Relaxed structures: InGaNAs

Films of InGaNAs with (11-20) faces were cut to different thicknesses. Each has the bulk's composition, and bare surfaces. Indices refer to the conventional cell of the ordered crystal (P3m1). The in-plane lattice was held at the bulk's, and all atoms relaxed.

InGaNAs (P3m1), relaxed in LDA (Quantum ESPRESSO):
{"group": "P3m1", "cell": {"a": 3.538, "c": 6.623}, "sites": [["As", "1b", "1/3", "2/3", 0.8388], ["Ga", "1b", "1/3", "2/3", 0.4615], ["In", "1a", 0, 0, 0.0674], ["N", "1a", 0, 0, 0.3923]]}

The (11-20) surface of InGaNAs (P3m1), 3.5 Å film, relaxed in LDA (Quantum ESPRESSO):
8
Lattice="6.623 0 0 0 6.1263 0 0 0 14.7685" pbc="T T F"
As 1.092 3.319 5.892
Ga 3.246 3.318 7.069
N 4.21 1.787 7.384
In 6.288 1.787 7.384
N 4.21 4.85 7.385
In 6.288 4.85 7.384
Ga 3.246 0.255 7.7
As 1.092 0.255 8.877

The (11-20) surface of InGaNAs (P3m1), 5.3 Å film, relaxed in LDA (Quantum ESPRESSO):
12
Lattice="6.623 0 0 0 6.1263 0 0 0 16.537" pbc="T T F"
As 1.021 2.804 5.954
In 6.239 4.915 6.466
N 4.176 5.033 6.78
Ga 3.246 3.413 6.905
As 1.032 0.01 8.269
Ga 3.668 0.078 8.269
N 4.084 2.094 8.269
In 6.36 2.244 8.269
Ga 3.246 3.413 9.632
N 4.176 5.033 9.757
In 6.239 4.915 10.071
As 1.021 2.804 10.583

The (11-20) surface of InGaNAs (P3m1), 7.1 Å film, relaxed in LDA (Quantum ESPRESSO):
16
Lattice="6.623 0 0 0 6.1263 0 0 0 18.3055" pbc="T T F"
As 1.047 2.862 5.795
In 6.231 4.878 6.501
Ga 3.163 3.377 7.046
N 4.206 4.947 7.036
In 6.303 2.179 7.995
N 4.078 2.085 8.23
As 1.012 6.123 8.246
Ga 3.631 0.096 8.317
Ga 3.631 3.159 9.988
As 1.012 3.06 10.06
N 4.078 5.148 10.076
In 6.303 5.242 10.31
Ga 3.163 0.314 11.259
N 4.206 1.884 11.27
In 6.231 1.814 11.805
As 1.047 5.925 12.511
